Relaxed structures: Ga2AlAs3

In Ga2AlAs3, one Al atom in 6 (site 2 of 2) was replaced by Be, Si or Zn. All runs used one cell of 36 atoms, in which the atoms and the lattice relaxed.

Ga2AlAs3 (P3m1), relaxed in optB88-vdW (CP2K):
{"group": "P3m1", "cell": {"a": 4.073, "c": 19.941}, "sites": [["Al", "1a", 0, 0, 0.4993], ["Al", "1c", "2/3", "1/3", 0.3333], ["As", "1a", 0, 0, 0.1254], ["As", "1a", 0, 0, 0.6236], ["As", "1b", "1/3", "2/3", 0.2926], ["As", "1b", "1/3", "2/3", 0.7915], ["As", "1c", "2/3", "1/3", 0.4582], ["As", "1c", "2/3", "1/3", 0.9589], ["Ga", "1a", 0, 0, 0.0009], ["Ga", "1b", "1/3", "2/3", 0.1666], ["Ga", "1b", "1/3", "2/3", 0.666], ["Ga", "1c", "2/3", "1/3", 0.8338]]}

Be substituting for Al (site 2 of 2) in Ga2AlAs3 (P3m1), 1 in 6, relaxed in r2SCAN (VASP):
{"group": "P31m", "cell": {"a": 6.913, "c": 19.504}, "sites": [["Al", "2b", "1/3", "2/3", 0.4967], ["Al", "3c", 0, 0.3317, 0.337], ["As", "1a", 0, 0, 0.1262], ["As", "1a", 0, 0, 0.6162], ["As", "2b", "1/3", "2/3", 0.1259], ["As", "2b", "1/3", "2/3", 0.6235], ["As", "3c", 0, 0.3153, 0.462], ["As", "3c", 0, 0.3335, 0.9581], ["As", "3c", 0, 0.6656, 0.2939], ["As", "3c", 0, 0.6675, 0.7899], ["Be", "1a", 0, 0, 0.4982], ["Ga", "1a", 0, 0, 0.0006], ["Ga", "2b", "1/3", "2/3", 0.0005], ["Ga", "3c", 0, 0.3337, 0.8321], ["Ga", "3c", 0, 0.6662, 0.1688], ["Ga", "3c", 0, 0.6724, 0.6635]]}

Be substituting for Al (site 2 of 2) in Ga2AlAs3 (P3m1), 1 in 6, relaxed in PBEsol (GPAW):
{"group": "P31m", "cell": {"a": 6.934, "c": 19.55}, "sites": [["Al", "2b", "1/3", "2/3", 0.5038], ["Al", "3c", 0, 0.3317, 0.6623], ["As", "1a", 0, 0, 0.3852], ["As", "1a", 0, 0, 0.8736], ["As", "2b", "1/3", "2/3", 0.3771], ["As", "2b", "1/3", "2/3", 0.8739], ["As", "3c", 0, 0.3131, 0.5373], ["As", "3c", 0, 0.3335, 0.0421], ["As", "3c", 0, 0.6655, 0.7054], ["As", "3c", 0, 0.6675, 0.2106], ["Be", "1a", 0, 0, 0.5019], ["Ga", "1a", 0, 0, 0.9994], ["Ga", "2b", "1/3", "2/3", 0.9995], ["Ga", "3c", 0, 0.3336, 0.1682], ["Ga", "3c", 0, 0.6662, 0.8308], ["Ga", "3c", 0, 0.6729, 0.3372]]}

Si substituting for Al (site 2 of 2) in Ga2AlAs3 (P3m1), 1 in 6, relaxed in r2SCAN (VASP):
{"group": "P31m", "cell": {"a": 6.978, "c": 19.527}, "sites": [["Al", "2b", "1/3", "2/3", 0.5021], ["Al", "3c", 0, 0.6686, 0.3331], ["As", "1a", 0, 0, 0.1251], ["As", "1a", 0, 0, 0.6223], ["As", "2b", "1/3", "2/3", 0.125], ["As", "2b", "1/3", "2/3", 0.6262], ["As", "3c", 0, 0.3315, 0.7913], ["As", "3c", 0, 0.3346, 0.2928], ["As", "3c", 0, 0.6662, 0.9581], ["As", "3c", 0, 0.6693, 0.4601], ["Ga", "1a", 0, 0, 0.9988], ["Ga", "2b", "1/3", "2/3", 0.999], ["Ga", "3c", 0, 0.3337, 0.1659], ["Ga", "3c", 0, 0.3343, 0.666], ["Ga", "3c", 0, 0.6658, 0.8325], ["Si", "1a", 0, 0, 0.499]]}

Si substituting for Al (site 2 of 2) in Ga2AlAs3 (P3m1), 1 in 6, relaxed in PBEsol (GPAW):
{"group": "P31m", "cell": {"a": 6.999, "c": 19.583}, "sites": [["Al", "2b", "1/3", "2/3", 0.498], ["Al", "3c", 0, 0.6689, 0.6667], ["As", "1a", 0, 0, 0.3783], ["As", "1a", 0, 0, 0.8747], ["As", "2b", "1/3", "2/3", 0.374], ["As", "2b", "1/3", "2/3", 0.8748], ["As", "3c", 0, 0.3313, 0.2088], ["As", "3c", 0, 0.3348, 0.7069], ["As", "3c", 0, 0.6661, 0.0418], ["As", "3c", 0, 0.67, 0.5398], ["Ga", "1a", 0, 0, 0.001], ["Ga", "2b", "1/3", "2/3", 0.0008], ["Ga", "3c", 0, 0.3337, 0.8339], ["Ga", "3c", 0, 0.3338, 0.3344], ["Ga", "3c", 0, 0.6657, 0.1675], ["Si", "1a", 0, 0, 0.5014]]}

Zn substituting for Al (site 2 of 2) in Ga2AlAs3 (P3m1), 1 in 6, relaxed in r2SCAN (VASP):
{"group": "P31m", "cell": {"a": 6.944, "c": 19.597}, "sites": [["Al", "2b", "1/3", "2/3", 0.5019], ["Al", "3c", 0, 0.6656, 0.6656], ["As", "1a", 0, 0, 0.3762], ["As", "1a", 0, 0, 0.8749], ["As", "2b", "1/3", "2/3", 0.3754], ["As", "2b", "1/3", "2/3", 0.8747], ["As", "3c", 0, 0.3326, 0.7079], ["As", "3c", 0, 0.3337, 0.2082], ["As", "3c", 0, 0.6667, 0.0414], ["As", "3c", 0, 0.6669, 0.5412], ["Ga", "1a", 0, 0, 0.9998], ["Ga", "2b", "1/3", "2/3", 0.9997], ["Ga", "3c", 0, 0.3306, 0.334], ["Ga", "3c", 0, 0.3331, 0.8327], ["Ga", "3c", 0, 0.6671, 0.1669], ["Zn", "1a", 0, 0, 0.5015]]}

Zn substituting for Al (site 2 of 2) in Ga2AlAs3 (P3m1), 1 in 6, relaxed in PBEsol (GPAW):
{"group": "P31m", "cell": {"a": 6.964, "c": 19.647}, "sites": [["Al", "2b", "1/3", "2/3", 0.5024], ["Al", "3c", 0, 0.6655, 0.6651], ["As", "1a", 0, 0, 0.3775], ["As", "1a", 0, 0, 0.8746], ["As", "2b", "1/3", "2/3", 0.3761], ["As", "2b", "1/3", "2/3", 0.8744], ["As", "3c", 0, 0.3325, 0.7073], ["As", "3c", 0, 0.3336, 0.2087], ["As", "3c", 0, 0.6666, 0.0415], ["As", "3c", 0, 0.6689, 0.5407], ["Ga", "1a", 0, 0, 0.9997], ["Ga", "2b", "1/3", "2/3", 0.9996], ["Ga", "3c", 0, 0.3305, 0.3346], ["Ga", "3c", 0, 0.3332, 0.8322], ["Ga", "3c", 0, 0.667, 0.167], ["Zn", "1a", 0, 0, 0.5018]]}

Zn substituting for Al (site 2 of 2) in Ga2AlAs3 (P3m1), 1 in 6, relaxed in optB88-vdW (CP2K):
{"group": "P31m", "cell": {"a": 7.057, "c": 19.92}, "sites": [["Al", "2b", "1/3", "2/3", 0.4963], ["Al", "3c", 0, 0.6656, 0.3346], ["As", "1a", 0, 0, 0.1253], ["As", "1a", 0, 0, 0.6231], ["As", "2b", "1/3", "2/3", 0.1266], ["As", "2b", "1/3", "2/3", 0.6222], ["As", "3c", 0, 0.3325, 0.2932], ["As", "3c", 0, 0.3337, 0.7912], ["As", "3c", 0, 0.6659, 0.9593], ["As", "3c", 0, 0.6659, 0.4584], ["Ga", "1a", 0, 0, 0.0002], ["Ga", "2b", "1/3", "2/3", 0.0022], ["Ga", "3c", 0, 0.3326, 0.6647], ["Ga", "3c", 0, 0.3328, 0.1679], ["Ga", "3c", 0, 0.6667, 0.8337], ["Zn", "1a", 0, 0, 0.4982]]}
